Monoclinic Zn3CdSSe2Te from first principles

Zn3CdSSe2Te was built from Cd4SSe2Te (Amm2; itself made from CdSe by substitution) by replacing 75% of the Cd by Zn in an ordered pattern.

r2SCAN: meta-GGA DFT (our DFT code), gave the structure
HSE06: hybrid DFT (VASP), at the r2SCAN geometry
PBEsol: plane-wave DFT (our DFT code), relaxed for itself

Computing times, on virtual CPUs of a shared Intel Xeon server
Method | k-points | One run
r2SCAN (our DFT code) | 6×3×3 | 1.9 min on 1 CPU
PBEsol (our DFT code) | 6×3×3 | 68 s on 1 CPU
SCAN (VASP) | 6×3×3 | not given
HSE06 (VASP) | 3×2×2 | not given
LC-ωPBE (VASP) | 3×2×2 | not given
One run is the wall time to compute the 8-atom cell from scratch, at fixed geometry with those k-points, plus any analysis of its bands, orbitals and charges, which differs between methods.

Spin-orbit coupling is left out of the properties listed below, though the crystal holds Te. The formation energy's elemental references include the S8 molecule.

The crystal is monoclinic (Pm). Its primitive cell in extended XYZ format, in Å:
8
Lattice="4.1144 0 0 0 4.1027 5.827 0 -4.1517 5.8617" pbc="T T T"
S 2.057 -0.135 10.311
Se 0 -2.086 7.321
Se 0 2.07 7.154
Zn 0 -0.045 11.608
Zn 0 -0.043 5.961
Zn 2.057 -1.961 8.764
Cd 2.057 1.867 8.751
Te 2.057 0.063 4.417

Property | Method and value
Band gap (eV) | r2SCAN gives 0.94, HSE06 gives 1.47, PBEsol gives 0.41
Formation energy (eV/atom) | r2SCAN gives −0.733, PBEsol gives −0.562
Volume per atom (Å³) | r2SCAN gives 24.81, PBEsol gives 24.28
Bulk modulus (GPa) | PBEsol gives 58

In r2SCAN the gap is direct; the valence edge is mainly Te p and Se p. LC-ωPBE typically makes a semiconductor's gap 4.5 eV too wide. The hybrid LC-ωPBE in the program VASP disagrees on the band gap, giving 6.21 eV.

At 0 K, r2SCAN finds no imaginary vibration at the zone centre. Its r2SCAN energy of mixing from Cd4SSe2Te and Zn4SSe2Te in the Amm2 structure is +19 meV/atom.